Relaxed structures: TlCuHfS3

Films of TlCuHfS3 with (110) faces were cut to different thicknesses. Each has the bulk's composition, and bare surfaces. The in-plane lattice was held at the bulk's, and all atoms relaxed.

TlCuHfS3 (Cmcm), relaxed in HSE06:
{"group": "Cmcm", "cell": {"a": 3.718, "b": 14.358, "c": 9.779}, "sites": [["Cu", "4c", 0, 0.46, 0.75], ["Hf", "4a", 0, 0, 0], ["S", "4c", 0, 0.0592, 0.75], ["S", "8f", 0, 0.3807, 0.5467], ["Tl", "4c", 0, 0.2591, 0.25]]}

The (110) surface of TlCuHfS3 (Cmcm), 3.5 Å film, relaxed in HSE06:
12
Lattice="9.7818 0 0 0 7.4146 0 0 0 16.26" pbc="T T F"
S 5.284 1.179 7.061
S 9.388 1.179 7.061
Cu 7.336 0.427 7.234
Tl 2.445 2.565 7.166
Hf 0 6.467 8.13
Hf 4.891 6.467 8.13
S 2.445 7.151 8.062
S 7.336 5.783 8.198
Cu 2.445 5.093 9.026
Tl 7.336 2.955 9.094
S 0.393 4.341 9.199
S 4.497 4.341 9.199

The (110) surface of TlCuHfS3 (Cmcm), 3.5 Å film, relaxed in PBEsol:
12
Lattice="9.6143 0 0 0 7.2195 0 0 0 16.26" pbc="T T F"
S 5.208 1.209 7.057
S 9.213 1.209 7.057
Tl 2.404 2.573 7.22
Cu 7.211 0.395 7.291
S 7.211 5.529 8.05
Hf 0 6.297 8.13
Hf 4.807 6.297 8.13
S 2.404 7.065 8.21
Tl 7.211 2.802 9.041
Cu 2.404 4.979 8.969
S 0.401 4.166 9.203
S 4.406 4.166 9.203

The (110) surface of TlCuHfS3 (Cmcm), 3.5 Å film, relaxed in r2SCAN:
12
Lattice="9.7617 0 0 0 7.3646 0 0 0 16.26" pbc="T T F"
S 5.297 1.194 7.068
S 9.345 1.194 7.068
Tl 2.44 2.581 7.153
Cu 7.321 0.432 7.322
Hf 0 6.424 8.13
Hf 4.881 6.424 8.13
S 2.44 7.133 8.109
S 7.321 5.714 8.151
Cu 2.44 5.051 8.938
Tl 7.321 2.901 9.108
S 0.416 4.288 9.192
S 4.465 4.288 9.192

The (110) surface of TlCuHfS3 (Cmcm), 7.1 Å film, relaxed in HSE06:
24
Lattice="9.7818 0 0 0 7.4146 0 0 0 19.7907" pbc="T T F"
S 5.315 1.2 6.839
S 9.358 1.2 6.839
Cu 7.336 0.313 6.879
Tl 2.445 2.285 6.905
S 7.336 5.687 7.898
S 2.445 6.897 7.853
Hf 4.981 6.732 8.278
Hf 9.692 6.732 8.278
Tl 7.336 2.676 8.874
S 0.45 4.332 9.322
S 4.441 4.332 9.322
Cu 2.445 5.455 9.719
Cu 7.336 6.532 10.072
S 5.341 0.241 10.469
S 9.331 0.241 10.469
Tl 2.445 1.896 10.917
Hf 0.09 5.255 11.513
Hf 4.801 5.255 11.513
S 7.336 5.09 11.937
S 2.445 6.3 11.893
Tl 7.336 2.287 12.886
Cu 2.445 4.26 12.911
S 0.424 3.372 12.952
S 4.467 3.372 12.952

The (110) surface of TlCuHfS3 (Cmcm), 7.1 Å film, relaxed in PBEsol:
24
Lattice="9.6143 0 0 0 7.2195 0 0 0 19.7907" pbc="T T F"
S 5.24 1.27 6.912
S 9.182 1.27 6.912
Cu 7.211 0.341 7.017
Tl 2.404 2.366 7.17
S 7.211 5.512 7.925
S 2.404 6.727 7.864
Hf 4.897 6.572 8.31
Hf 9.525 6.572 8.31
Tl 7.211 2.596 8.963
S 0.47 4.168 9.301
S 4.337 4.168 9.301
Cu 2.404 5.342 9.72
Cu 7.211 6.329 10.071
S 5.277 0.284 10.489
S 9.145 0.284 10.489
Tl 2.404 1.856 10.828
Hf 0.09 5.099 11.481
Hf 4.718 5.099 11.481
S 7.211 4.944 11.927
S 2.404 6.159 11.866
Tl 7.211 2.086 12.621
Cu 2.404 4.111 12.773
S 0.433 3.182 12.878
S 4.374 3.182 12.878

The (110) surface of TlCuHfS3 (Cmcm), 7.1 Å film, relaxed in r2SCAN:
24
Lattice="9.7617 0 0 0 7.3646 0 0 0 19.7907" pbc="T T F"
S 5.316 1.235 6.859
S 9.326 1.235 6.859
Cu 7.321 0.361 6.976
Tl 2.44 2.376 7.045
S 7.321 5.667 7.907
S 2.44 6.881 7.893
Hf 4.972 6.708 8.289
Hf 9.67 6.708 8.289
Tl 7.321 2.676 8.932
S 0.472 4.287 9.305
S 4.409 4.287 9.305
Cu 2.44 5.42 9.721
Cu 7.321 6.486 10.07
S 5.353 0.254 10.485
S 9.29 0.254 10.485
Tl 2.44 1.866 10.858
Hf 0.091 5.198 11.501
Hf 4.79 5.198 11.501
S 7.321 5.025 11.898
S 2.44 6.239 11.884
Tl 7.321 2.165 12.746
Cu 2.44 4.18 12.815
S 0.435 3.307 12.931
S 4.446 3.307 12.931

The (110) surface of TlCuHfS3 (Cmcm), 10.6 Å film, relaxed in HSE06:
36
Lattice="9.7818 0 0 0 7.4146 0 0 0 23.3214" pbc="T T F"
Tl 2.445 2.208 6.548
S 5.273 1.089 6.701
S 9.4 1.089 6.701
Cu 7.336 0.317 6.807
S 7.336 5.704 7.877
S 2.445 7.047 7.953
Hf 4.975 6.7 8.26
Hf 9.698 6.7 8.26
Tl 7.336 2.753 8.737
S 0.435 4.421 9.394
S 4.456 4.421 9.394
Cu 2.445 5.469 9.744
Cu 7.336 6.563 10.062
S 5.382 0.326 10.417
S 9.29 0.326 10.417
Tl 2.445 1.923 10.459
S 7.336 4.684 11.441
Hf 0 5.52 11.661
Hf 4.891 5.52 11.661
S 2.445 6.356 11.88
Tl 7.336 1.702 12.862
S 0.492 3.299 12.905
S 4.399 3.299 12.905
Cu 2.445 4.477 13.26
Cu 7.336 5.571 13.577
S 5.326 6.619 13.928
S 9.347 6.619 13.928
Tl 2.445 0.872 14.585
Hf 0.084 4.339 15.061
Hf 4.807 4.339 15.061
S 7.336 3.993 15.368
S 2.445 5.335 15.445
Cu 2.445 3.308 16.515
S 0.382 2.536 16.621
S 4.509 2.536 16.621
Tl 7.336 1.417 16.773

The (110) surface of TlCuHfS3 (Cmcm), 10.6 Å film, relaxed in PBEsol:
36
Lattice="9.6143 0 0 0 7.2195 0 0 0 23.3214" pbc="T T F"
S 5.195 1.185 6.817
S 9.227 1.185 6.817
Cu 7.211 0.363 6.98
Tl 2.404 2.422 7.021
S 7.211 5.549 7.933
S 2.404 6.883 7.997
Hf 4.889 6.554 8.32
Hf 9.533 6.554 8.32
Tl 7.211 2.658 8.831
S 0.457 4.256 9.413
S 4.35 4.256 9.413
Cu 2.404 5.377 9.788
Cu 7.211 6.378 10.1
S 5.316 0.379 10.462
S 9.106 0.379 10.462
Tl 2.404 1.904 10.546
S 7.211 4.509 11.433
Hf 0 5.375 11.661
Hf 4.807 5.375 11.661
S 2.404 6.24 11.889
Tl 7.211 1.626 12.776
S 0.509 3.151 12.859
S 4.299 3.151 12.859
Cu 2.404 4.371 13.221
Cu 7.211 5.372 13.533
S 5.264 6.493 13.909
S 9.157 6.493 13.909
Tl 2.404 0.871 14.49
Hf 0.081 4.195 15.001
Hf 4.726 4.195 15.001
S 7.211 3.866 15.324
S 2.404 5.2 15.388
Tl 7.211 1.108 16.301
Cu 2.404 3.166 16.341
S 0.387 2.345 16.504
S 4.42 2.345 16.504

The (110) surface of TlCuHfS3 (Cmcm), 10.6 Å film, relaxed in r2SCAN:
36
Lattice="9.7617 0 0 0 7.3646 0 0 0 23.3214" pbc="T T F"
S 5.274 1.131 6.729
S 9.368 1.131 6.729
Tl 2.44 2.375 6.834
Cu 7.321 0.369 6.906
S 7.321 5.69 7.891
S 2.44 7.019 7.993
Hf 4.963 6.678 8.271
Hf 9.68 6.678 8.271
Tl 7.321 2.738 8.777
S 0.457 4.379 9.391
S 4.424 4.379 9.391
Cu 2.44 5.441 9.763
Cu 7.321 6.523 10.071
S 5.389 0.343 10.429
S 9.254 0.343 10.429
Tl 2.44 1.928 10.522
S 7.321 4.656 11.439
Hf 0 5.483 11.661
Hf 4.881 5.483 11.661
S 2.44 6.31 11.882
Tl 7.321 1.672 12.799
S 0.508 3.258 12.892
S 4.373 3.258 12.892
Cu 2.44 4.442 13.25
Cu 7.321 5.524 13.558
S 5.337 6.586 13.931
S 9.305 6.586 13.931
Tl 2.44 0.863 14.545
Hf 0.082 4.288 15.05
Hf 4.799 4.288 15.05
S 7.321 3.946 15.329
S 2.44 5.275 15.43
Cu 2.44 3.232 16.416
Tl 7.321 1.226 16.488
S 0.393 2.47 16.593
S 4.487 2.47 16.593
